Relaxed structures: Hf8C3N3S2

One point defect at a time was put into Hf8C3N3S2: C vacancy (site 2 of 2); N vacancy (site 2 of 2); C-on-S antisite. The perfect cell has 48 atoms. Its lattice was held, and the atoms relaxed.

Hf8C3N3S2 (P-3m1), relaxed in r2SCAN:
{"group": "P-3m1", "cell": {"a": 3.3, "c": 22.531}, "sites": [["C", "1a", 0, 0, 0], ["C", "2d", "1/3", "2/3", 0.8796], ["Hf", "2c", 0, 0, 0.1716], ["Hf", "2c", 0, 0, 0.3332], ["Hf", "2d", "1/3", "2/3", 0.0574], ["Hf", "2d", "1/3", "2/3", 0.4407], ["N", "1b", 0, 0, 0.5], ["N", "2d", "1/3", "2/3", 0.611], ["S", "2d", "1/3", "2/3", 0.2539]]}

Hf8C3N3S2 (P-3m1), relaxed in PBEsol:
{"group": "P-3m1", "cell": {"a": 3.274, "c": 22.405}, "sites": [["C", "1a", 0, 0, 0], ["C", "2d", "1/3", "2/3", 0.8802], ["Hf", "2c", 0, 0, 0.1719], ["Hf", "2c", 0, 0, 0.3328], ["Hf", "2d", "1/3", "2/3", 0.0576], ["Hf", "2d", "1/3", "2/3", 0.441], ["N", "1b", 0, 0, 0.5], ["N", "2d", "1/3", "2/3", 0.6118], ["S", "2d", "1/3", "2/3", 0.2536]]}

Hf8C3N3S2 (P-3m1), relaxed in r2SCAN+D3(BJ):
{"group": "P-3m1", "cell": {"a": 3.289, "c": 22.456}, "sites": [["C", "1a", 0, 0, 0], ["C", "2d", "1/3", "2/3", 0.8797], ["Hf", "2c", 0, 0, 0.1718], ["Hf", "2c", 0, 0, 0.333], ["Hf", "2d", "1/3", "2/3", 0.0575], ["Hf", "2d", "1/3", "2/3", 0.4407], ["N", "1b", 0, 0, 0.5], ["N", "2d", "1/3", "2/3", 0.6111], ["S", "2d", "1/3", "2/3", 0.2538]]}

A neutral C vacancy (site 2 of 2) in Hf8C3N3S2 (P-3m1), 48-atom cell, relaxed in r2SCAN:
{"group": "P31m", "cell": {"a": 5.717, "c": 22.531}, "sites": [["C", "2b", "1/3", "2/3", 0.8809], ["C", "3c", 0, 0.3338, 0.1201], ["C", "3c", 0, 0.6664, 0.9991], ["Hf", "1a", 0, 0, 0.0571], ["Hf", "1a", 0, 0, 0.4407], ["Hf", "2b", "1/3", "2/3", 0.0594], ["Hf", "2b", "1/3", "2/3", 0.4407], ["Hf", "3c", 0, 0.3325, 0.5593], ["Hf", "3c", 0, 0.3502, 0.9433], ["Hf", "3c", 0, 0.6581, 0.8255], ["Hf", "3c", 0, 0.6667, 0.6671], ["Hf", "3c", 0, 0.6674, 0.3331], ["Hf", "3c", 0, 0.6677, 0.172], ["N", "1a", 0, 0, 0.6118], ["N", "2b", "1/3", "2/3", 0.6109], ["N", "3c", 0, 0.334, 0.3888], ["N", "3c", 0, 0.6664, 0.4999], ["S", "1a", 0, 0, 0.2538], ["S", "2b", "1/3", "2/3", 0.2541], ["S", "3c", 0, 0.3331, 0.7467]]}

A neutral C vacancy (site 2 of 2) in Hf8C3N3S2 (P-3m1), 48-atom cell, relaxed in PBEsol:
{"group": "P31m", "cell": {"a": 5.67, "c": 22.405}, "sites": [["C", "2b", "1/3", "2/3", 0.8812], ["C", "3c", 0, 0.3337, 0.1195], ["C", "3c", 0, 0.6662, 0.999], ["Hf", "1a", 0, 0, 0.0573], ["Hf", "1a", 0, 0, 0.4412], ["Hf", "2b", "1/3", "2/3", 0.0594], ["Hf", "2b", "1/3", "2/3", 0.4412], ["Hf", "3c", 0, 0.3326, 0.559], ["Hf", "3c", 0, 0.349, 0.9432], ["Hf", "3c", 0, 0.658, 0.8252], ["Hf", "3c", 0, 0.6668, 0.6675], ["Hf", "3c", 0, 0.6671, 0.3328], ["Hf", "3c", 0, 0.6675, 0.1723], ["N", "1a", 0, 0, 0.6125], ["N", "2b", "1/3", "2/3", 0.6118], ["N", "3c", 0, 0.3338, 0.3882], ["N", "3c", 0, 0.6663, 0.4999], ["S", "1a", 0, 0, 0.2536], ["S", "2b", "1/3", "2/3", 0.2537], ["S", "3c", 0, 0.333, 0.7471]]}

A neutral C vacancy (site 2 of 2) in Hf8C3N3S2 (P-3m1), 48-atom cell, relaxed in r2SCAN+D3(BJ):
{"group": "P31m", "cell": {"a": 5.696, "c": 22.456}, "sites": [["C", "2b", "1/3", "2/3", 0.8808], ["C", "3c", 0, 0.3338, 0.12], ["C", "3c", 0, 0.6663, 0.999], ["Hf", "1a", 0, 0, 0.0571], ["Hf", "1a", 0, 0, 0.4407], ["Hf", "2b", "1/3", "2/3", 0.0594], ["Hf", "2b", "1/3", "2/3", 0.4408], ["Hf", "3c", 0, 0.3324, 0.5593], ["Hf", "3c", 0, 0.3495, 0.9431], ["Hf", "3c", 0, 0.6588, 0.8254], ["Hf", "3c", 0, 0.6669, 0.6673], ["Hf", "3c", 0, 0.6673, 0.333], ["Hf", "3c", 0, 0.6677, 0.1722], ["N", "1a", 0, 0, 0.6119], ["N", "2b", "1/3", "2/3", 0.6111], ["N", "3c", 0, 0.334, 0.3887], ["N", "3c", 0, 0.6664, 0.4999], ["S", "1a", 0, 0, 0.2538], ["S", "2b", "1/3", "2/3", 0.254], ["S", "3c", 0, 0.3332, 0.7467]]}

A neutral N vacancy (site 2 of 2) in Hf8C3N3S2 (P-3m1), 48-atom cell, relaxed in r2SCAN:
{"group": "P31m", "cell": {"a": 5.717, "c": 22.531}, "sites": [["C", "1a", 0, 0, 0.879], ["C", "2b", "1/3", "2/3", 0.8798], ["C", "3c", 0, 0.3333, 0.1205], ["C", "3c", 0, 0.6668, 0], ["Hf", "1a", 0, 0, 0.0572], ["Hf", "1a", 0, 0, 0.4422], ["Hf", "2b", "1/3", "2/3", 0.0572], ["Hf", "2b", "1/3", "2/3", 0.4424], ["Hf", "3c", 0, 0.3337, 0.9431], ["Hf", "3c", 0, 0.3417, 0.5576], ["Hf", "3c", 0, 0.6642, 0.3323], ["Hf", "3c", 0, 0.6654, 0.6677], ["Hf", "3c", 0, 0.6662, 0.1711], ["Hf", "3c", 0, 0.6662, 0.829], ["N", "2b", "1/3", "2/3", 0.6127], ["N", "3c", 0, 0.3306, 0.3881], ["N", "3c", 0, 0.6674, 0.4987], ["S", "1a", 0, 0, 0.254], ["S", "2b", "1/3", "2/3", 0.2535], ["S", "3c", 0, 0.335, 0.7467]]}

A neutral N vacancy (site 2 of 2) in Hf8C3N3S2 (P-3m1), 48-atom cell, relaxed in PBEsol:
{"group": "P31m", "cell": {"a": 5.67, "c": 22.405}, "sites": [["C", "1a", 0, 0, 0.8798], ["C", "2b", "1/3", "2/3", 0.8805], ["C", "3c", 0, 0.3333, 0.1199], ["C", "3c", 0, 0.6668, 0.0001], ["Hf", "1a", 0, 0, 0.0574], ["Hf", "1a", 0, 0, 0.4429], ["Hf", "2b", "1/3", "2/3", 0.0574], ["Hf", "2b", "1/3", "2/3", 0.4422], ["Hf", "3c", 0, 0.3337, 0.9429], ["Hf", "3c", 0, 0.3443, 0.557], ["Hf", "3c", 0, 0.6614, 0.6685], ["Hf", "3c", 0, 0.6659, 0.3319], ["Hf", "3c", 0, 0.6663, 0.8288], ["Hf", "3c", 0, 0.6664, 0.1714], ["N", "2b", "1/3", "2/3", 0.6127], ["N", "3c", 0, 0.3313, 0.3875], ["N", "3c", 0, 0.6676, 0.4992], ["S", "1a", 0, 0, 0.2536], ["S", "2b", "1/3", "2/3", 0.2533], ["S", "3c", 0, 0.3339, 0.7468]]}

A neutral N vacancy (site 2 of 2) in Hf8C3N3S2 (P-3m1), 48-atom cell, relaxed in r2SCAN+D3(BJ):
{"group": "P31m", "cell": {"a": 5.696, "c": 22.456}, "sites": [["C", "1a", 0, 0, 0.8791], ["C", "2b", "1/3", "2/3", 0.8798], ["C", "3c", 0, 0.3333, 0.1204], ["C", "3c", 0, 0.6668, 0], ["Hf", "1a", 0, 0, 0.0573], ["Hf", "1a", 0, 0, 0.4422], ["Hf", "2b", "1/3", "2/3", 0.0573], ["Hf", "2b", "1/3", "2/3", 0.4424], ["Hf", "3c", 0, 0.3336, 0.943], ["Hf", "3c", 0, 0.3409, 0.5576], ["Hf", "3c", 0, 0.6647, 0.3322], ["Hf", "3c", 0, 0.6656, 0.6678], ["Hf", "3c", 0, 0.6662, 0.1713], ["Hf", "3c", 0, 0.6663, 0.8288], ["N", "2b", "1/3", "2/3", 0.6128], ["N", "3c", 0, 0.3309, 0.3881], ["N", "3c", 0, 0.6673, 0.4988], ["S", "1a", 0, 0, 0.2539], ["S", "2b", "1/3", "2/3", 0.2534], ["S", "3c", 0, 0.3349, 0.7467]]}

A neutral C-on-S antisite in Hf8C3N3S2 (P-3m1), 48-atom cell, relaxed in r2SCAN:
{"group": "P31m", "cell": {"a": 5.717, "c": 22.531}, "sites": [["C", "1a", 0, 0, 0.2534], ["C", "1a", 0, 0, 0.8816], ["C", "2b", "1/3", "2/3", 0.8819], ["C", "3c", 0, 0.3367, 0.1253], ["C", "3c", 0, 0.6674, 0.0038], ["Hf", "1a", 0, 0, 0.0599], ["Hf", "1a", 0, 0, 0.4374], ["Hf", "2b", "1/3", "2/3", 0.0615], ["Hf", "2b", "1/3", "2/3", 0.4363], ["Hf", "3c", 0, 0.3333, 0.5562], ["Hf", "3c", 0, 0.3341, 0.9452], ["Hf", "3c", 0, 0.6667, 0.8303], ["Hf", "3c", 0, 0.6668, 0.6659], ["Hf", "3c", 0, 0.6845, 0.1775], ["Hf", "3c", 0, 0.693, 0.3269], ["N", "1a", 0, 0, 0.6088], ["N", "2b", "1/3", "2/3", 0.6088], ["N", "3c", 0, 0.3415, 0.3832], ["N", "3c", 0, 0.6659, 0.4971], ["S", "2b", "1/3", "2/3", 0.2544], ["S", "3c", 0, 0.3334, 0.7462]]}

A neutral C-on-S antisite in Hf8C3N3S2 (P-3m1), 48-atom cell, relaxed in PBEsol:
{"group": "P31m", "cell": {"a": 5.67, "c": 22.405}, "sites": [["C", "1a", 0, 0, 0.2536], ["C", "1a", 0, 0, 0.8822], ["C", "2b", "1/3", "2/3", 0.8823], ["C", "3c", 0, 0.3368, 0.1245], ["C", "3c", 0, 0.6672, 0.0035], ["Hf", "1a", 0, 0, 0.0602], ["Hf", "1a", 0, 0, 0.4381], ["Hf", "2b", "1/3", "2/3", 0.0613], ["Hf", "2b", "1/3", "2/3", 0.4367], ["Hf", "3c", 0, 0.3336, 0.556], ["Hf", "3c", 0, 0.3338, 0.945], ["Hf", "3c", 0, 0.6667, 0.8298], ["Hf", "3c", 0, 0.6668, 0.6664], ["Hf", "3c", 0, 0.683, 0.1774], ["Hf", "3c", 0, 0.6886, 0.3268], ["N", "1a", 0, 0, 0.6097], ["N", "2b", "1/3", "2/3", 0.6097], ["N", "3c", 0, 0.3385, 0.383], ["N", "3c", 0, 0.6659, 0.4973], ["S", "2b", "1/3", "2/3", 0.2537], ["S", "3c", 0, 0.3334, 0.7465]]}

A neutral C-on-S antisite in Hf8C3N3S2 (P-3m1), 48-atom cell, relaxed in r2SCAN+D3(BJ):
{"group": "P31m", "cell": {"a": 5.696, "c": 22.456}, "sites": [["C", "1a", 0, 0, 0.2534], ["C", "1a", 0, 0, 0.8816], ["C", "2b", "1/3", "2/3", 0.8818], ["C", "3c", 0, 0.3368, 0.1252], ["C", "3c", 0, 0.6673, 0.0037], ["Hf", "1a", 0, 0, 0.06], ["Hf", "1a", 0, 0, 0.4374], ["Hf", "2b", "1/3", "2/3", 0.0615], ["Hf", "2b", "1/3", "2/3", 0.4364], ["Hf", "3c", 0, 0.3333, 0.5562], ["Hf", "3c", 0, 0.334, 0.9451], ["Hf", "3c", 0, 0.6667, 0.83], ["Hf", "3c", 0, 0.6668, 0.6661], ["Hf", "3c", 0, 0.6843, 0.1776], ["Hf", "3c", 0, 0.6924, 0.3269], ["N", "1a", 0, 0, 0.6089], ["N", "2b", "1/3", "2/3", 0.609], ["N", "3c", 0, 0.3414, 0.3832], ["N", "3c", 0, 0.6659, 0.4972], ["S", "2b", "1/3", "2/3", 0.2543], ["S", "3c", 0, 0.3334, 0.7463]]}
